Relaxed structures from a DFT study of interstitial Ni in C (Fd-3m)

They can include metastable forms and reference structures, such as a clean host or a free molecule. Learned potentials proposed many of the starting structures, and made any amorphous part.

A periodic cell (C280Ni), relaxed in r2SCAN with forces of up to 0.12 eV/Å left:
281
Lattice="0 -7.1195 10.6792 -7.1195 -10.6792 0 10.6792 0 -7.1195" pbc="T T T"
C 3.995 -10.236 -6.673
C 9.34 -1.332 -6.674
C 3.11 -9.345 -5.784
C 4.877 -7.57 -5.769
C 6.673 -5.789 -5.785
C 8.451 -4.001 -5.784
C 8.451 -0.441 -5.783
C 2.222 -10.232 -4.894
C 3.994 -8.454 -4.886
C 5.78 -6.677 -4.892
C 7.559 -4.896 -4.899
C 5.786 -3.115 -4.894
C 9.336 -3.112 -4.9
C 7.562 -1.328 -4.89
C 3.112 -11.122 -4.006
C 1.338 -9.34 -4.006
C 4.89 -9.344 -4.002
C 3.112 -7.563 -4.001
C 6.672 -7.566 -4.004
C 4.895 -5.785 -4.004
C 6.673 -4.006 -4.006
C 4.9 -2.228 -4.001
C 8.451 -2.222 -4.005
C 6.675 -0.44 -3.998
C 2.221 -12.011 -3.116
C 0.447 -10.228 -3.112
C 4.002 -10.232 -3.115
C 2.225 -8.451 -3.112
C 5.782 -8.454 -3.115
C 0.466 -6.66 -3.119
C 4.006 -6.674 -3.114
C 7.56 -6.676 -3.118
C 2.235 -4.889 -3.115
C 5.784 -4.896 -3.116
C 4.01 -3.116 -3.112
C 7.564 -3.118 -3.117
C 5.801 -1.349 -3.108
C 3.107 -12.902 -2.231
C -2.193 -11.157 -2.213
C 1.335 -11.121 -2.225
C 4.892 -11.119 -2.229
C -0.434 -9.331 -2.221
C 3.115 -9.342 -2.225
C 1.343 -7.558 -2.223
C 4.894 -7.563 -2.225
C 3.12 -5.782 -2.224
C 6.672 -5.786 -2.227
C -0.402 -5.748 -2.219
C 1.351 -3.994 -2.223
C 4.898 -4.007 -2.224
C 8.448 -4.008 -2.233
C 3.121 -2.229 -2.218
C 6.683 -2.234 -2.224
C 2.214 -13.794 -1.345
C 0.45 -12.017 -1.334
C 4 -12.005 -1.34
C -1.313 -10.243 -1.324
C 2.225 -10.23 -1.336
C 5.784 -10.229 -1.34
C 4.006 -8.453 -1.335
C 7.562 -8.454 -1.338
C 0.456 -8.447 -1.328
C 2.232 -6.671 -1.333
C 5.784 -6.675 -1.336
C -1.271 -6.64 -1.294
C 0.469 -4.876 -1.333
C 4.008 -4.895 -1.333
C 7.561 -4.897 -1.338
C 2.233 -3.114 -1.33
C 5.789 -3.121 -1.332
C 4.013 -1.352 -1.32
C -3.175 -8.666 -1.093
C 3.092 -14.682 -0.463
C 4.889 -12.89 -0.456
C 8.447 -5.788 -0.45
C 1.332 -12.904 -0.449
C -4.01 -11.165 -0.409
C -0.433 -11.13 -0.441
C 3.112 -11.119 -0.449
C -2.165 -9.387 -0.374
C 1.341 -9.342 -0.443
C 4.895 -9.342 -0.447
C -4.027 -7.615 -0.364
C -0.419 -7.558 -0.422
C 3.119 -7.563 -0.444
C 6.673 -7.565 -0.447
C -2.217 -5.78 -0.433
C 1.346 -5.78 -0.441
C 4.896 -5.785 -0.445
C -0.441 -4.002 -0.443
C 3.12 -4.007 -0.441
C 6.675 -4.008 -0.445
C 1.334 -2.232 -0.44
C 4.9 -2.236 -0.436
C 0.445 -13.797 0.444
C 3.961 -13.762 0.429
C 2.217 -12.005 0.442
C 5.798 -12 0.439
C 0.452 -10.233 0.45
C 4.006 -10.233 0.442
C 2.231 -8.455 0.446
C 5.784 -8.453 0.443
C 4.008 -6.675 0.445
C 7.561 -6.676 0.443
C 2.23 -4.895 0.448
C 5.786 -4.898 0.446
C 9.334 -4.897 0.437
C 0.444 -3.116 0.447
C -1.329 -12.022 0.451
C -3.104 -10.274 0.489
C -4.927 -8.467 0.485
C -1.305 -8.46 0.473
C -3.111 -6.688 0.456
C 0.461 -6.674 0.457
C -1.334 -4.892 0.452
C 4.009 -3.123 0.452
C 2.224 -1.357 0.464
C 1.332 -14.685 1.332
C -4.005 -12.919 1.347
C -0.441 -12.908 1.336
C 3.097 -12.887 1.325
C -5.788 -11.128 1.337
C 1.335 -11.121 1.334
C 4.899 -11.12 1.332
C 3.119 -9.346 1.333
C 6.674 -9.341 1.334
C -2.216 -7.571 1.344
C 1.346 -7.565 1.341
C 4.896 -7.565 1.334
C 8.449 -7.567 1.333
C -0.443 -5.785 1.337
C 3.118 -5.786 1.336
C 6.674 -5.786 1.334
C 10.221 -5.794 1.326
C 1.333 -4.008 1.335
C 4.897 -4.01 1.338
C -0.449 -2.223 1.333
C -2.22 -11.146 1.358
C -4.009 -9.358 1.354
C -0.429 -9.346 1.351
C 3.991 -15.578 2.207
C -1.333 -13.798 2.226
C 2.223 -13.791 2.219
C -6.679 -12.013 2.223
C -3.113 -12.028 2.236
C 0.448 -12.014 2.224
C 4.007 -12.013 2.218
C -4.898 -10.239 2.231
C -1.328 -10.239 2.233
C 2.229 -10.236 2.223
C 5.787 -10.229 2.227
C -3.114 -8.458 2.23
C 0.456 -8.458 2.233
C 4.006 -8.458 2.222
C 7.562 -8.452 2.226
C -1.333 -6.677 2.227
C 2.229 -6.678 2.224
C 5.785 -6.675 2.224
C 9.337 -6.678 2.222
C 0.44 -4.897 2.22
C 4.006 -4.899 2.226
C 7.563 -4.896 2.223
C 2.221 -3.122 2.227
C 1.333 -16.464 3.113
C -0.444 -14.685 3.114
C 3.114 -14.686 3.106
C -5.791 -12.903 3.107
C -2.224 -12.911 3.118
C 1.338 -12.904 3.111
C 4.897 -12.905 3.111
C -4.007 -11.123 3.112
C -0.44 -11.126 3.116
C 3.12 -11.124 3.111
C 6.68 -11.105 3.13
C -2.223 -9.344 3.114
C 1.343 -9.348 3.117
C 4.896 -9.343 3.115
C 8.453 -9.338 3.117
C -0.443 -7.568 3.115
C 3.117 -7.574 3.108
C 6.672 -7.562 3.117
C -2.233 -5.786 3.107
C 1.329 -5.789 3.107
C 4.894 -5.789 3.113
C -0.46 -4.004 3.101
C 3.11 -4.009 3.112
C -1.337 -15.574 4.004
C 2.227 -15.572 3.998
C -3.119 -13.793 4
C 0.451 -13.792 3.998
C 4.005 -13.798 4.001
C -4.898 -12.004 3.992
C -1.331 -12.012 4
C 2.231 -12.014 4.001
C 5.788 -12.014 4.004
C -3.114 -10.228 3.998
C 0.451 -10.236 4.005
C 4.009 -10.235 4.004
C 7.562 -10.222 4.014
C -1.334 -8.455 4.004
C 2.229 -8.462 4.004
C 5.784 -8.451 4.009
C 0.441 -6.679 3.999
C 4.001 -6.69 3.992
C 7.561 -6.672 4.006
C -1.35 -4.898 3.989
C 2.213 -4.902 3.988
C 0.423 -3.114 3.982
C -0.446 -16.459 4.896
C -2.234 -14.684 4.888
C 1.345 -14.682 4.884
C -4.011 -12.883 4.871
C -0.436 -12.901 4.883
C 3.119 -12.904 4.89
C -2.222 -11.109 4.88
C 1.342 -11.124 4.892
C 4.898 -11.125 4.894
C -4.006 -9.341 4.891
C -0.442 -9.344 4.891
C 3.12 -9.347 4.896
C 6.674 -9.336 4.901
C -2.231 -7.567 4.891
C 1.334 -7.576 4.889
C 4.893 -7.562 4.899
C -0.47 -5.789 4.872
C 3.105 -5.815 4.862
C 1.298 -3.999 4.853
C -3.154 -15.598 5.733
C -4.93 -13.753 5.72
C 0.4 -4.906 5.743
C 0.461 -15.566 5.77
C -1.323 -13.784 5.766
C 2.231 -13.791 5.781
C -3.109 -11.987 5.756
C 0.455 -12.008 5.781
C 4.009 -12.014 5.782
C -1.329 -10.226 5.779
C 2.231 -10.235 5.784
C 0.444 -8.46 5.782
C 4.007 -8.456 5.79
C -1.346 -6.681 5.777
C 2.217 -6.695 5.776
C 5.779 -6.666 5.794
C -4.186 -14.761 6.456
C -0.409 -14.672 6.646
C -2.181 -12.834 6.616
C 1.264 -5.843 6.631
C -2.238 -16.448 6.691
C 1.348 -12.896 6.671
C -4 -11.113 6.664
C -0.423 -11.101 6.671
C 3.122 -11.123 6.674
C -2.227 -9.344 6.671
C 1.343 -9.342 6.675
C -0.462 -7.579 6.671
C 3.117 -7.572 6.687
C -5.138 -15.51 7.349
C -1.28 -15.532 7.543
C -3.088 -17.406 7.606
C -2.903 -13.552 7.626
C -1.294 -11.97 7.554
C -3.113 -10.228 7.562
C 0.459 -10.224 7.563
C -1.343 -8.461 7.562
C 2.225 -8.46 7.57
C 0.417 -6.704 7.558
Ni -3.684 -15.008 8.13
C -5.869 -14.662 8.399
C -2.008 -14.503 8.377
C -3.954 -12.821 8.474
C -2.211 -11.103 8.457
C -0.446 -9.346 8.456
C 1.314 -7.587 8.459
C -3.924 -16.682 8.637
C -4.892 -13.796 9.338
C -1.331 -10.227 9.347
C 0.435 -8.466 9.346
C -4.934 -17.416 9.379
C -3.103 -11.971 9.374
C -5.798 -16.472 10.237
C -0.452 -7.567 10.235

A periodic cell (C280Ni, charge +1, net moment 1 μB), relaxed in r2SCAN:
281
Lattice="0 -7.1195 10.6792 -7.1195 -10.6792 0 10.6792 0 -7.1195" pbc="T T T"
C 4.024 -10.232 -6.65
C 9.343 -1.343 -6.665
C 3.123 -9.338 -5.763
C 4.895 -7.561 -5.782
C 6.675 -5.783 -5.786
C 8.455 -4.006 -5.784
C 8.455 -0.449 -5.77
C 2.225 -10.232 -4.884
C 4.007 -8.45 -4.885
C 5.784 -6.673 -4.897
C 7.565 -4.895 -4.897
C 5.786 -3.112 -4.896
C 9.344 -3.117 -4.893
C 7.564 -1.336 -4.889
C 3.113 -11.123 -4.001
C 1.332 -9.34 -3.997
C 4.893 -9.344 -4.004
C 3.111 -7.559 -4.001
C 6.673 -7.569 -4.013
C 4.891 -5.784 -4.01
C 6.675 -4.004 -4.008
C 4.897 -2.223 -4.003
C 8.453 -2.226 -4.003
C 6.673 -0.443 -4
C 2.222 -12.013 -3.114
C 0.442 -10.232 -3.111
C 4.002 -10.234 -3.113
C 2.222 -8.452 -3.111
C 5.781 -8.46 -3.124
C 0.444 -6.67 -3.107
C 3.999 -6.675 -3.12
C 7.565 -6.683 -3.131
C 2.23 -4.893 -3.108
C 5.78 -4.896 -3.123
C 4.009 -3.115 -3.113
C 7.564 -3.115 -3.117
C 5.785 -1.335 -3.112
C 3.111 -12.902 -2.227
C -2.224 -11.123 -2.222
C 1.332 -11.121 -2.225
C 4.888 -11.128 -2.226
C -0.447 -9.341 -2.222
C 3.109 -9.345 -2.225
C 1.333 -7.562 -2.221
C 4.88 -7.567 -2.24
C -0.445 -5.783 -2.219
C 3.115 -5.785 -2.223
C 6.663 -5.792 -2.246
C 1.344 -4.01 -2.221
C 4.897 -4.007 -2.224
C 8.454 -4.006 -2.235
C 3.121 -2.227 -2.222
C 6.675 -2.225 -2.224
C 5.761 -6.683 -1.363
C 7.557 -4.909 -1.365
C 2.221 -13.789 -1.342
C 0.442 -12.009 -1.337
C 4 -12.014 -1.334
C -1.336 -10.231 -1.334
C 2.221 -10.233 -1.335
C 5.779 -10.243 -1.341
C -3.115 -8.452 -1.331
C 0.444 -8.452 -1.333
C 3.997 -8.457 -1.339
C -1.335 -6.673 -1.331
C 2.224 -6.674 -1.333
C 0.448 -4.896 -1.332
C 4.005 -4.896 -1.334
C 2.231 -3.118 -1.332
C 5.787 -3.118 -1.333
C 4.007 -1.334 -1.333
C 8.464 -5.847 -0.593
C 3.134 -14.665 -0.464
C 1.331 -12.893 -0.45
C 6.607 -7.633 -0.525
C 4.895 -12.899 -0.443
C -4.002 -11.124 -0.442
C -0.447 -11.12 -0.445
C 3.109 -11.124 -0.445
C 4.879 -9.356 -0.449
C -2.225 -9.342 -0.444
C 1.333 -9.342 -0.445
C -4.003 -7.561 -0.442
C -0.445 -7.563 -0.444
C 3.112 -7.565 -0.446
C -2.224 -5.783 -0.443
C 1.335 -5.785 -0.443
C 4.888 -5.788 -0.445
C -0.443 -4.008 -0.443
C 3.116 -4.004 -0.443
C 6.678 -4.01 -0.439
C 1.343 -2.231 -0.441
C 4.894 -2.223 -0.443
C 7.654 -6.967 0.133
C 0.435 -13.767 0.441
C 4.012 -13.782 0.448
C -1.341 -12.006 0.445
C 2.221 -12.009 0.445
C 5.783 -12.013 0.446
C -3.115 -10.231 0.445
C 0.444 -10.232 0.444
C 3.997 -10.239 0.443
C -1.334 -8.453 0.444
C 2.224 -8.454 0.444
C 5.763 -8.475 0.435
C -3.113 -6.673 0.445
C 0.446 -6.675 0.445
C 4 -6.673 0.444
C -1.334 -4.896 0.446
C 2.224 -4.894 0.446
C 9.408 -4.839 0.419
C 0.446 -3.117 0.447
C 3.993 -3.103 0.448
C 2.225 -1.332 0.449
C -4.89 -8.45 0.451
C 5.753 -4.872 0.451
C 8.429 -7.752 1.229
C -4.013 -12.897 1.337
C -0.458 -12.885 1.341
C 3.117 -12.891 1.339
C -5.777 -11.122 1.347
C -2.229 -11.12 1.333
C 1.334 -11.118 1.336
C 4.889 -11.126 1.335
C 6.656 -9.368 1.326
C -4.003 -9.343 1.336
C -0.444 -9.343 1.331
C 3.113 -9.342 1.334
C -2.224 -7.565 1.332
C 1.336 -7.564 1.333
C 4.888 -7.559 1.332
Ni 8.208 -5.947 1.323
C -0.444 -5.785 1.333
C 3.112 -5.782 1.335
C 1.334 -4.005 1.336
C 4.865 -3.974 1.347
C -0.445 -2.229 1.34
C 1.32 -14.585 1.351
C 10.308 -5.773 1.351
C 6.49 -5.621 1.493
C 4.03 -15.553 2.243
C -1.363 -13.757 2.243
C 2.226 -13.761 2.243
C -6.676 -12.014 2.229
C -3.125 -12.007 2.224
C 0.442 -12.001 2.229
C 4.005 -12.008 2.227
C -4.893 -10.233 2.229
C -1.335 -10.234 2.219
C 2.225 -10.23 2.225
C 5.777 -10.242 2.222
C -3.113 -8.456 2.22
C 0.448 -8.455 2.22
C 4.004 -8.452 2.224
C 7.55 -8.492 2.205
C -1.333 -6.677 2.219
C 2.228 -6.674 2.222
C 0.446 -4.895 2.222
C 3.99 -4.885 2.234
C 2.219 -3.112 2.227
C 0.335 -15.407 2.347
C 5.748 -6.656 2.253
C 9.476 -6.67 2.344
C 3.114 -14.67 3.127
C -5.789 -12.904 3.117
C -2.242 -12.885 3.122
C 1.331 -12.879 3.134
C 4.895 -12.899 3.118
C -4.01 -11.127 3.111
C -0.447 -11.118 3.117
C 3.116 -11.116 3.117
C 6.674 -11.124 3.115
C -2.223 -9.352 3.103
C 8.455 -9.352 3.113
C 1.337 -9.342 3.114
C 4.897 -9.34 3.112
C -0.439 -7.568 3.104
C 3.115 -7.562 3.116
C 6.68 -7.552 3.108
C -2.223 -5.787 3.107
C 1.341 -5.785 3.107
C -0.445 -4.006 3.112
C 3.105 -3.998 3.121
C 1.35 -16.443 3.24
C -0.494 -14.595 3.204
C 4.862 -5.771 3.15
C -1.36 -15.555 4.043
C -3.124 -13.787 4.012
C 4.005 -13.785 4.011
C -4.9 -12.015 4.006
C -1.339 -12.007 4.009
C 2.226 -12 4.014
C 5.786 -12.011 4.005
C -3.116 -10.248 3.99
C 0.449 -10.232 4.004
C 4.008 -10.229 4.005
C 7.565 -10.236 4.006
C -1.328 -8.468 3.984
C 2.229 -8.454 4.003
C 5.789 -8.448 4.002
C 0.46 -6.678 3.988
C 3.991 -6.67 4.021
C 7.562 -6.673 4.035
C -1.33 -4.898 3.996
C 2.223 -4.893 4.006
C 0.442 -3.116 4.005
C 2.233 -15.544 4.051
C 0.436 -13.748 4.05
C -0.456 -16.455 4.916
C -2.242 -14.673 4.919
C 1.331 -14.659 4.924
C -4.011 -12.903 4.899
C -0.449 -12.878 4.923
C 3.114 -12.895 4.901
C -2.226 -11.131 4.888
C 1.338 -11.115 4.902
C 4.897 -11.12 4.894
C -4.01 -9.371 4.867
C -0.441 -9.349 4.888
C 3.12 -9.341 4.895
C 6.677 -9.341 4.894
C -2.216 -7.589 4.856
C 1.343 -7.566 4.89
C 4.895 -7.559 4.899
C -0.421 -5.791 4.867
C 3.107 -5.781 4.906
C 1.337 -4.003 4.893
C -3.113 -8.509 5.727
C -1.29 -6.7 5.718
C -3.124 -15.569 5.799
C 0.441 -15.565 5.801
C -4.897 -13.793 5.788
C -1.341 -13.785 5.801
C 2.223 -13.78 5.799
C -3.118 -12.017 5.785
C 0.447 -12.001 5.8
C 4.006 -12.009 5.785
C -1.33 -10.252 5.771
C 2.232 -10.23 5.788
C 0.458 -8.461 5.778
C 4.008 -8.453 5.787
C 2.226 -6.675 5.788
C 5.779 -6.671 5.795
C 0.455 -4.896 5.775
C -2.217 -9.385 6.645
C -2.229 -16.46 6.684
C -4.009 -14.68 6.683
C -0.449 -14.677 6.687
C -2.229 -12.901 6.683
C 1.336 -12.896 6.686
C -4.009 -11.131 6.671
C -0.44 -11.124 6.681
C 3.119 -11.122 6.677
C 1.345 -9.346 6.676
C -0.428 -7.578 6.661
C 3.119 -7.563 6.677
C 1.34 -5.784 6.674
C -1.29 -8.524 7.534
C -3.115 -17.352 7.57
C -4.894 -15.571 7.571
C -1.338 -15.571 7.572
C -3.117 -13.791 7.571
C -1.334 -12.014 7.569
C -3.117 -10.25 7.556
C 0.462 -10.245 7.569
C 2.233 -8.457 7.567
C 0.461 -6.681 7.564
C -4.004 -16.461 8.459
C -5.776 -14.672 8.46
C -2.227 -14.681 8.46
C -4.004 -12.9 8.458
C -2.224 -11.128 8.455
C -0.42 -9.369 8.454
C 1.346 -7.57 8.458
C -4.889 -17.353 9.349
C -4.89 -13.786 9.349
C -3.114 -12.013 9.346
C -1.329 -10.242 9.345
C 0.463 -8.469 9.348
C -5.773 -16.46 10.247
C -0.407 -7.591 10.269

A periodic cell (C128Ni, charge +2), relaxed in r2SCAN with forces of up to 0.28 eV/Å left:
129
Lattice="7.1195 -7.1195 0 7.1195 0 7.1195 0 -7.1195 7.1195" pbc="T T T"
C 6.665 -5.777 1.344
C 4.88 -4.001 1.344
C 3.1 -2.226 1.345
C 1.327 -0.438 1.344
C 7.561 -8.446 2.239
C 5.78 -6.674 2.226
C 3.99 -4.896 2.226
C 2.21 -3.112 2.235
C 6.667 -7.564 3.123
C 4.892 -5.795 3.097
C 8.45 -5.781 3.123
C 3.09 -4.008 3.11
C 6.678 -4 3.109
C 1.326 -2.223 3.13
C 4.878 -2.222 3.12
C 3.107 -0.443 3.126
C 7.559 -10.231 4.027
C 5.782 -8.464 4.012
C 9.338 -8.454 4.018
C 4.012 -6.71 3.978
C 7.569 -6.68 4.008
C 2.191 -4.894 3.997
C 5.821 -4.916 3.954
C 3.982 -3.126 3.987
C 4.881 -4.069 4.759
C 6.666 -9.345 4.912
C 4.891 -7.598 4.887
C 8.449 -7.565 4.909
C 3.017 -5.827 4.854
C 6.681 -5.796 4.892
C 10.22 -5.779 4.91
C 1.315 -4.004 4.915
C 8.443 -4.001 4.907
C 3.109 -2.227 4.913
C 6.671 -2.206 4.894
C 4.878 -0.432 4.906
C 4.099 -5.204 5.472
C 7.546 -12.006 5.803
C 5.771 -10.231 5.8
C 9.315 -10.221 5.804
C 3.988 -8.465 5.792
C 7.557 -8.454 5.798
C 11.101 -8.426 5.794
C 2.188 -6.689 5.794
C 5.822 -6.738 5.764
C 9.33 -6.667 5.799
C 7.564 -4.895 5.796
C 5.834 -3.054 5.779
C 4.84 -5.968 6.576
C 6.655 -11.118 6.692
C 4.879 -9.345 6.687
C 8.418 -9.315 6.706
C 3.081 -7.585 6.68
C 6.676 -7.576 6.689
C 10.212 -7.545 6.693
C 1.313 -5.773 6.686
C 8.444 -5.783 6.689
C 11.999 -5.778 6.687
Ni 4.619 -4.161 6.656
C 6.727 -3.997 6.698
C 10.219 -4.001 6.687
C 8.442 -2.219 6.688
C 4.874 -2.121 6.698
C 6.665 -0.429 6.689
C 10.03 -10.952 6.862
C 7.554 -13.784 7.576
C 5.769 -12.01 7.577
C 9.306 -12 7.597
C 3.99 -10.233 7.576
C 7.54 -10.223 7.585
C 2.208 -8.457 7.577
C 5.772 -8.457 7.575
C 9.309 -8.42 7.593
C 12.899 -8.422 7.59
C 3.974 -6.712 7.557
C 7.556 -6.674 7.579
C 11.109 -6.663 7.579
C 9.33 -4.889 7.577
C 7.572 -3.091 7.595
C 11.023 -10.075 7.702
C 5.894 -4.879 7.687
C 8.414 -11.103 8.496
C 6.652 -9.337 8.473
C 10.169 -9.259 8.546
C 4.879 -7.57 8.463
C 8.428 -7.545 8.476
C 12 -7.547 8.473
C 3.109 -5.772 8.46
C 6.682 -5.801 8.493
C 10.216 -5.779 8.464
C 8.444 -4.002 8.472
C 6.663 -2.214 8.476
C 4.891 -3.981 8.589
C 9.34 -13.789 9.352
C 7.556 -12.011 9.355
C 11.108 -12.013 9.384
C 5.769 -10.232 9.353
C 9.312 -10.216 9.386
C 12.904 -10.211 9.398
C 3.99 -8.453 9.353
C 7.543 -8.446 9.362
C 11.112 -8.424 9.385
C 5.762 -6.675 9.363
C 9.326 -6.664 9.36
C 7.56 -4.888 9.374
C 6.65 -7.561 10.25
C 8.428 -5.779 10.247
C 10.212 -11.117 10.262
C 8.426 -9.334 10.263
C 11.998 -9.333 10.264
C 10.207 -7.559 10.251
C 4.879 -5.786 10.26
C 6.668 -3.999 10.268
C 11.109 -13.789 11.141
C 9.329 -12.009 11.141
C 12.888 -12.01 11.147
C 7.552 -10.23 11.136
C 11.107 -10.231 11.146
C 9.323 -8.45 11.145
C 5.762 -8.447 11.135
C 7.539 -6.67 11.139
C 11.999 -11.12 12.033
C 10.216 -9.345 12.029
C 8.424 -7.565 12.032
C 6.657 -5.777 12.032
C 12.889 -13.784 12.918
C 11.109 -12.009 12.919
C 9.329 -10.231 12.919
C 7.551 -8.445 12.92

A periodic cell (C128Ni, charge +1, net moment 1 μB), relaxed in r2SCAN with forces of up to 0.24 eV/Å left:
129
Lattice="7.1195 -7.1195 0 7.1195 0 7.1195 0 -7.1195 7.1195" pbc="T T T"
C 4.895 -3.998 1.349
C 3.117 -2.227 1.334
C 1.337 -0.447 1.335
C 6.683 -5.788 1.351
C 7.563 -8.455 2.226
C 5.784 -6.677 2.233
C 4.003 -4.895 2.233
C 2.226 -3.116 2.226
C 6.674 -7.567 3.117
C 4.895 -5.786 3.119
C 8.441 -5.787 3.107
C 3.118 -4.005 3.117
C 6.673 -4.005 3.117
C 1.337 -2.225 3.115
C 4.894 -2.233 3.108
C 3.068 -0.492 3.069
C 7.583 -10.218 3.999
C 5.783 -8.453 4.005
C 9.326 -8.47 4
C 4.005 -6.675 4.006
C 7.556 -6.677 4.005
C 2.231 -4.894 4.005
C 5.782 -4.895 4.006
C 4.004 -3.118 4.005
C 6.682 -9.337 4.894
C 4.895 -7.564 4.895
C 8.44 -7.574 4.895
C 3.119 -5.785 4.895
C 6.672 -5.785 4.895
C 10.105 -5.789 4.896
C 1.351 -3.996 4.895
C 4.895 -4.006 4.895
C 8.441 -3.997 4.895
C 3.108 -2.234 4.895
C 6.681 -2.232 4.896
C 4.888 -0.56 4.895
C 7.601 -12.003 5.798
C 5.795 -10.213 5.795
C 9.345 -10.233 5.785
C 4.004 -8.453 5.784
C 7.56 -8.456 5.785
C 11.11 -8.477 5.797
C 2.231 -6.676 5.785
C 5.782 -6.675 5.783
C 9.307 -6.686 5.797
C 4.005 -4.895 5.784
C 7.556 -4.894 5.785
C 5.783 -3.117 5.785
C 6.678 -11.128 6.678
C 4.894 -9.338 6.68
C 8.454 -9.345 6.675
C 3.118 -7.566 6.672
C 6.673 -7.565 6.673
C 10.23 -7.563 6.68
C 1.351 -5.787 6.684
C 4.895 -5.785 6.671
C 8.44 -5.784 6.683
C 3.117 -4.005 6.673
C 6.674 -4.004 6.673
C 10.193 -3.963 6.717
C 4.895 -2.233 6.682
C 8.456 -2.225 6.674
C 6.72 -0.491 6.722
C 12.016 -5.792 6.806
C 7.581 -13.797 7.583
C 5.795 -12.007 7.6
C 9.345 -12.013 7.564
C 4 -10.222 7.58
C 7.563 -10.234 7.567
C 11.122 -10.233 7.562
C 2.226 -8.455 7.563
C 5.783 -8.456 7.562
C 9.34 -8.456 7.567
C 12.907 -8.47 7.582
C 4.003 -6.676 7.557
C 7.561 -6.676 7.563
C 11.111 -6.687 7.602
C 5.784 -4.893 7.557
C 9.328 -4.894 7.58
C 7.564 -3.115 7.563
C 4.894 -7.573 8.44
C 3.107 -5.786 8.438
C 6.683 -5.782 8.44
C 4.896 -3.995 8.439
C 8.454 -11.126 8.455
C 6.674 -9.344 8.455
C 10.235 -9.345 8.455
C 8.453 -7.563 8.456
C 12.015 -7.575 8.47
C 10.227 -5.784 8.47
C 8.457 -4.004 8.453
C 6.677 -2.225 8.454
C 9.327 -13.796 9.328
C 7.561 -12.014 9.347
C 11.111 -12.003 9.307
C 5.783 -10.234 9.347
C 9.341 -10.234 9.344
C 12.908 -10.218 9.326
C 3.999 -8.47 9.327
C 7.563 -8.454 9.344
C 11.122 -8.457 9.348
C 5.793 -6.683 9.309
C 9.344 -6.676 9.347
C 7.581 -4.892 9.326
C 4.894 -5.78 10.097
C 10.232 -11.127 10.231
C 8.454 -9.344 10.235
C 12.016 -9.337 10.227
C 6.676 -7.56 10.233
C 10.236 -7.565 10.236
C 8.469 -5.783 10.227
C 6.724 -3.954 10.186
C 10.999 -13.895 11.018
C 13.021 -11.905 11.009
C 9.31 -12.006 11.114
C 7.56 -10.234 11.124
C 11.113 -10.213 11.113
C 5.792 -8.476 11.115
C 9.345 -8.456 11.124
C 7.597 -6.683 11.115
Ni 12.029 -12.908 11.996
C 12.018 -11.013 12.009
C 10.228 -9.337 12.014
C 8.469 -7.573 12.015
C 6.809 -5.779 12.016
C 9.328 -10.222 12.908
C 7.58 -8.469 12.909
C 13.008 -13.886 13.032
C 11.013 -11.93 13.014
